Crystal record: Co2Pd3As (C2/m)

The starting structure is that of Pd5As (C2/m), with the Pd on one of its sites replaced by Co.

Method
VASP relaxed the atoms and the lattice in PBE, with PBE PAW potentials (Co, As, Pd), a 520 eV cutoff, Gaussian smearing of 0.1 eV and 6×6×3 k-points along the computed cell's own vectors. The spins are collinear and spin–orbit coupling is left out, so no moment has an orbital part. An atom's moment is the part within a sphere round it, so the atoms' moments needn't add up to the cell's. In a test, such moments on V to Ni lay typically 0.2 to 0.4 μB from measured ordered moments. In a test, a search of spin orders like the one below ended with antiparallel spins for three in four known antiferromagnets, and with parallel ones for seven in eight ferromagnets.

Computing times, on virtual CPUs of a shared Intel Xeon server
Method | k-points | Work | Runs | Total CPU time
PBE (VASP) | 6×6×3 | 1 cell of 12 atoms, relaxed | 5 | 4.1 h
A total includes any relaxation, mostly from another method's geometry, and further runs for band edges, spin states, other properties or references, whose cells and meshes can differ.

The PBE formation energy is against the pure elements, each relaxed by the same method, and has no fitted corrections. In a test on known compounds, such values lay typically 0.05 eV per atom from measured enthalpies, and over 0.18 in one case of ten. It doesn't show whether the crystal is stable against other compounds.

Structure
The crystal is monoclinic, C2/m (No. 12), with a = 5.305 Å, b = 7.553 Å, c = 8.498 Å, β = 98.5°. These and the sites are of the conventional cell, and the computed one has 12 atoms.

Element | Site | Position | Spin moment in PBE (μB)
Co | 8j | 0.0339, 0.2441, 0.1624 | 1.55
As | 4i | 0.2070, 0, 0.7221 | −0.03
Pd | 4i | 0.3505, 0, 0.3395 | 0.06
Pd | 4i | 0.2541, 0, 0.0156 | 0.16
Pd | 4h | 0, 0.1894, 1/2 | −0.02

Results
Property | Method and value
Net spin moment of the 12-atom cell | PBE gives 6.40 μB
Formation energy | PBE gives −0.078 eV/atom
Volume | PBE gives 14.03 Å³ per atom

In PBE the state given has parallel spins, and no gap or one of under 0.1 eV. Its spins started with sizes of 2.5 μB on Co. The crystal was first relaxed from a start with parallel spins, and two other patterns of signs were then tried at that geometry. The first state is the one given. The nearest other had antiparallel spins that cancel, and lay 4 meV per atom of Co above it. So small a difference leaves the true order open. The relaxation kept the symmetry of the atoms and their starting spins. Any distortions of under 0.02 Å were then averaged out.